Relaxed structures: BiInNi2O6

One point defect at a time was put into BiInNi2O6: O vacancy (next to 2 Ni); Ni vacancy (site 1 of 2); In vacancy. The perfect cell has 40 atoms. Its lattice was held, and the atoms relaxed.

BiInNi2O6 (R3), relaxed in r2SCAN:
{"group": "R3", "cell": {"a": 5.314, "c": 13.25}, "sites": [["Bi", "3a", 0, 0, 0.0257], ["In", "3a", 0, 0, 0.516], ["Ni", "3a", 0, 0, 0.2967], ["Ni", "3a", 0, 0, 0.7965], ["O", "9b", 0.0134, 0.4327, 0.0549], ["O", "9b", 0.0148, 0.6111, 0.5549]]}

A neutral O vacancy (next to 2 Ni) in BiInNi2O6 (R3), 40-atom cell, spin-polarized, relaxed in r2SCAN:
39
Lattice="-5.3144 -3.0683 4.4167 -5.3144 3.0683 -4.4167 0 -6.1365 -4.4167" pbc="T T T"
Bi -5.288 -3.071 -8.509
In -7.981 -4.621 -6.486
In -2.644 -4.608 -6.51
In -5.359 0.035 -6.48
O -4.698 -4.552 -5.9
O -6.97 -2.895 -5.753
O -4.24 -1.618 -5.768
Ni -5.261 -3.046 -4.897
Bi -5.296 -6.035 -4.138
Bi -7.988 -1.59 -4.057
Bi -2.684 -1.546 -4.059
O -3.134 -6.194 -3.656
O -8.31 -6.134 -3.732
O -1.124 -4.182 -3.672
O -9.105 -3.526 -3.665
O -3.715 0.441 -3.693
O -6.475 1.13 -3.741
O -3.999 -3.481 -3.589
O -5.785 -1.806 -3.588
Ni -2.676 -4.611 -2.672
Ni -5.338 -0.005 -2.741
Ni -8.034 -4.67 -2.63
In -5.22 -3.005 -1.757
O -4.728 -7.798 -1.507
O -7.073 -5.836 -1.482
O -4.181 -4.85 -1.465
O -7.312 -3.239 -1.534
O -2.103 -3.186 -1.496
O -9.692 -1.203 -1.52
O -6.831 -0.2 -1.539
O -1.514 -0.184 -1.518
O -4.377 -1.09 -1.41
Ni -7.939 -1.547 -0.597
Ni -5.332 -6.16 -0.544
Ni -2.647 -1.523 -0.543
O -5.723 -4.587 0.714
O -3.787 -2.659 0.696
O -6.334 -1.867 0.682
Ni -5.297 -3.047 1.718

A neutral Ni vacancy (site 1 of 2) in BiInNi2O6 (R3), 40-atom cell, relaxed in r2SCAN:
{"group": "R3", "cell": {"a": 10.629, "c": 13.25}, "sites": [["Bi", "3a", 0, 0, 0.9872], ["Bi", "9b", 0.1722, 0.8254, 0.3643], ["In", "3a", 0, 0, 0.5181], ["In", "9b", 0.1658, 0.3357, 0.8495], ["Ni", "3a", 0, 0, 0.2996], ["Ni", "9b", 0.0042, 0.5028, 0.7985], ["Ni", "9b", 0.167, 0.3384, 0.6315], ["O", "9b", 0.0303, 0.6735, 0.2213], ["O", "9b", 0.0353, 0.1752, 0.2264], ["O", "9b", 0.0462, 0.3762, 0.7243], ["O", "9b", 0.0612, 0.8677, 0.7172], ["O", "9b", 0.1407, 0.6692, 0.7184], ["O", "9b", 0.1425, 0.4639, 0.2246], ["O", "9b", 0.1613, 0.1248, 0.3912], ["O", "9b", 0.1764, 0.0338, 0.8851]]}

A neutral Ni vacancy (site 1 of 2) in BiInNi2O6 (R3), 40-atom cell, relaxed in PBEsol:
{"group": "R3", "cell": {"a": 10.629, "c": 13.157}, "sites": [["Bi", "3a", 0, 0, 0.9874], ["Bi", "9b", 0.1724, 0.8258, 0.3645], ["In", "3a", 0, 0, 0.5207], ["In", "9b", 0.1658, 0.3358, 0.8505], ["Ni", "3a", 0, 0, 0.2997], ["Ni", "9b", 0.0036, 0.5031, 0.7975], ["Ni", "9b", 0.1671, 0.3376, 0.6308], ["O", "9b", 0.031, 0.6741, 0.2222], ["O", "9b", 0.036, 0.1762, 0.2274], ["O", "9b", 0.0448, 0.3753, 0.7234], ["O", "9b", 0.0599, 0.8678, 0.717], ["O", "9b", 0.1395, 0.67, 0.7188], ["O", "9b", 0.1425, 0.4636, 0.2249], ["O", "9b", 0.1602, 0.1268, 0.392], ["O", "9b", 0.179, 0.0364, 0.8824]]}

A neutral In vacancy in BiInNi2O6 (R3), 40-atom cell, spin-polarized, relaxed in r2SCAN:
{"group": "R3", "cell": {"a": 10.629, "c": 13.25}, "sites": [["Bi", "3a", 0, 0, 0.0325], ["Bi", "9b", 0.1679, 0.8304, 0.3498], ["In", "9b", 0.1655, 0.8285, 0.851], ["Ni", "3a", 0, 0, 0.3016], ["Ni", "3a", 0, 0, 0.8039], ["Ni", "9b", 0.002, 0.4975, 0.2923], ["Ni", "9b", 0.17, 0.829, 0.1292], ["O", "9b", 0.03, 0.1664, 0.2219], ["O", "9b", 0.0368, 0.8703, 0.7302], ["O", "9b", 0.0381, 0.6752, 0.2195], ["O", "9b", 0.0396, 0.3676, 0.7255], ["O", "9b", 0.1223, 0.6723, 0.7218], ["O", "9b", 0.1334, 0.4504, 0.2245], ["O", "9b", 0.1502, 0.0156, 0.8927], ["O", "9b", 0.1657, 0.1322, 0.3753]]}

A neutral In vacancy in BiInNi2O6 (R3), 40-atom cell, spin-polarized, relaxed in PBEsol (doubtful):
{"group": "R3", "cell": {"a": 10.629, "c": 13.157}, "sites": [["Bi", "3a", 0, 0, 0.032], ["Bi", "9b", 0.1634, 0.828, 0.3547], ["In", "9b", 0.1667, 0.8274, 0.8589], ["Ni", "3a", 0, 0, 0.2993], ["Ni", "3a", 0, 0, 0.7991], ["Ni", "9b", 0.0027, 0.4952, 0.2967], ["Ni", "9b", 0.1678, 0.3393, 0.1285], ["O", "9b", 0.0396, 0.6691, 0.2192], ["O", "9b", 0.0405, 0.1723, 0.2168], ["O", "9b", 0.0436, 0.3671, 0.7262], ["O", "9b", 0.0464, 0.8719, 0.728], ["O", "9b", 0.1256, 0.6761, 0.7223], ["O", "9b", 0.1313, 0.4514, 0.2259], ["O", "9b", 0.1565, 0.0223, 0.894], ["O", "9b", 0.1803, 0.127, 0.3651]]}
